YMnF6 (P42/mcm)

The starting structure is that of TbCdF6 (P42/m), with Cd replaced by Mn, and Tb replaced by Y.

Method
VASP relaxed the atoms and the lattice in PBE+U, with PBE PAW potentials (F, Mn_pv, Y_sv), a 520 eV cutoff, Gaussian smearing of 0.05 eV, U = 3.9 eV on Mn d and 5×5×3 k-points along the computed cell's own vectors. r2SCAN was run once at that geometry, with no U, from the same starting spins. The spins are collinear and spin–orbit coupling is left out, so no moment has an orbital part. An atom's moment is the part within a sphere round it, so the atoms' moments needn't add up to the cell's. In a test, such moments on V to Ni lay typically 0.2 to 0.4 μB from measured ordered moments. In a test, a search of spin orders like the one below ended with antiparallel spins for three in four known antiferromagnets, and with parallel ones for seven in eight ferromagnets.

Computing times, on virtual CPUs of a shared Intel Xeon server
Method | k-points | Work | Runs | Total CPU time
PBE+U (VASP) | 5×5×3 | 1 cell of 16 atoms, relaxed | 3 | 27 min
r2SCAN (VASP) | 5×5×3 | 1 cell of 16 atoms, fixed geometry | 1 | 26 min
A total includes any relaxation, mostly from another method's geometry, and further runs for band edges, spin states, other properties or references, whose cells and meshes can differ.

The PBE+U formation energy is against the pure elements, each relaxed by the same method but with no U on Mn. It includes the fitted corrections of Wang et al. (2021) that the Materials Project uses: −0.462 eV for each F and −1.668 eV for each Mn. In a test on known compounds, such values lay typically 0.05 eV per atom from measured enthalpies, and over 0.18 in one case of ten. It doesn't show whether the crystal is stable against other compounds.

Structure
The crystal is tetragonal (P42/mcm). Its 16-atom cell in POSCAR format:
YMnF6
1.0
4.996 0 0
0 4.996 0
0 0 7.9647
F Mn Y
12 2 2
Direct
0.6901 0.3099 0.5
0.6901 0.6901 0
0.3099 0.3099 0
0.3099 0.6901 0.5
0.2029 0.2029 0.3436
0.7971 0.2029 0.8436
0.2029 0.7971 0.8436
0.7971 0.7971 0.3436
0.7971 0.7971 0.6564
0.2029 0.7971 0.1564
0.7971 0.2029 0.1564
0.2029 0.2029 0.6564
0 0 0.5
0 0 0
0.5 0.5 0.75
0.5 0.5 0.25

Spin moments in μB, in the same order of atoms:
PBE+U: 0.04 0.04 0.04 0.04 0.00 0.00 0.00 0.00 0.00 0.00 0.00 0.00 3.83 3.83 0.00 0.00
r2SCAN: 0.05 0.05 0.05 0.05 0.01 0.01 0.01 0.01 0.01 0.01 0.01 0.01 3.75 3.75 0.00 0.00

Results
Property | Method and value
Net spin moment of the 16-atom cell | PBE+U gives 8.00 μB, r2SCAN gives 8.00 μB
Formation energy | PBE+U gives −3.564 eV/atom
Volume | PBE+U gives 12.43 Å³ per atom

In PBE+U the state given has parallel spins, and a gap at the computed k-points. Its spins started with sizes of 5 μB on Mn. The crystal was first relaxed from a start with parallel spins, and one other pattern of signs was then tried at that geometry. The first state is the one given. The other had antiparallel spins that cancel, and lay within 1 meV per atom of Mn of it, above or below. So small a difference leaves the true order open. The relaxation kept the symmetry of the atoms and their starting spins. Any distortions of under 0.02 Å were then averaged out. The crystal started in the space group P42/m and ended in P42/mcm.